Relaxed structures: Mg2Sc6CO

One point defect at a time was put into Mg2Sc6CO: C vacancy; O vacancy. The perfect cell has 40 atoms. Its lattice was held, and the atoms relaxed.

Mg2Sc6CO (Fm-3m), relaxed in r2SCAN+D3(BJ):
{"group": "Fm-3m", "cell": {"a": 9.049}, "sites": [["C", "4a", 0, 0, 0], ["Mg", "8c", 0.25, 0.25, 0.25], ["O", "4b", 0, 0, 0.5], ["Sc", "24e", 0, 0, 0.2488]]}

A neutral C vacancy in Mg2Sc6CO (Fm-3m), 40-atom cell, relaxed in r2SCAN:
{"group": "Pm-3m", "cell": {"a": 9.098}, "sites": [["C", "3c", 0, 0.5, 0.5], ["Mg", "8g", 0.2485, 0.2485, 0.2485], ["O", "1b", 0.5, 0.5, 0.5], ["O", "3d", 0, 0, 0.5], ["Sc", "6e", 0, 0, 0.256], ["Sc", "6f", 0.2482, 0.5, 0.5], ["Sc", "12h", 0, 0.2515, 0.5]]}

A neutral C vacancy in Mg2Sc6CO (Fm-3m), 40-atom cell, relaxed in PBEsol:
{"group": "Pm-3m", "cell": {"a": 9.02}, "sites": [["C", "3c", 0, 0.5, 0.5], ["Mg", "8g", 0.2487, 0.2487, 0.2487], ["O", "1b", 0.5, 0.5, 0.5], ["O", "3d", 0, 0, 0.5], ["Sc", "6e", 0, 0, 0.2554], ["Sc", "6f", 0.2483, 0.5, 0.5], ["Sc", "12h", 0, 0.2511, 0.5]]}

A neutral C vacancy in Mg2Sc6CO (Fm-3m), 40-atom cell, relaxed in r2SCAN+D3(BJ):
{"group": "Pm-3m", "cell": {"a": 9.049}, "sites": [["C", "3c", 0, 0.5, 0.5], ["Mg", "8g", 0.2485, 0.2485, 0.2485], ["O", "1b", 0.5, 0.5, 0.5], ["O", "3d", 0, 0, 0.5], ["Sc", "6e", 0, 0, 0.2552], ["Sc", "6f", 0.2484, 0.5, 0.5], ["Sc", "12h", 0, 0.2512, 0.5]]}

A neutral O vacancy in Mg2Sc6CO (Fm-3m), 40-atom cell, relaxed in r2SCAN:
{"group": "Pm-3m", "cell": {"a": 9.098}, "sites": [["C", "1a", 0, 0, 0], ["C", "3c", 0, 0.5, 0.5], ["Mg", "8g", 0.25, 0.25, 0.25], ["O", "3d", 0, 0, 0.5], ["Sc", "6e", 0, 0, 0.2487], ["Sc", "6f", 0.2434, 0.5, 0.5], ["Sc", "12h", 0, 0.2504, 0.5]]}

A neutral O vacancy in Mg2Sc6CO (Fm-3m), 40-atom cell, relaxed in PBEsol:
{"group": "Pm-3m", "cell": {"a": 9.02}, "sites": [["C", "1a", 0, 0, 0], ["C", "3c", 0, 0.5, 0.5], ["Mg", "8g", 0.2498, 0.2498, 0.2498], ["O", "3d", 0, 0, 0.5], ["Sc", "6e", 0, 0, 0.249], ["Sc", "6f", 0.2436, 0.5, 0.5], ["Sc", "12h", 0, 0.2503, 0.5]]}

A neutral O vacancy in Mg2Sc6CO (Fm-3m), 40-atom cell, relaxed in r2SCAN+D3(BJ):
{"group": "Pm-3m", "cell": {"a": 9.049}, "sites": [["C", "1a", 0, 0, 0], ["C", "3c", 0, 0.5, 0.5], ["Mg", "8g", 0.25, 0.25, 0.25], ["O", "3d", 0, 0, 0.5], ["Sc", "6e", 0, 0, 0.2489], ["Sc", "6f", 0.2441, 0.5, 0.5], ["Sc", "12h", 0, 0.2503, 0.5]]}
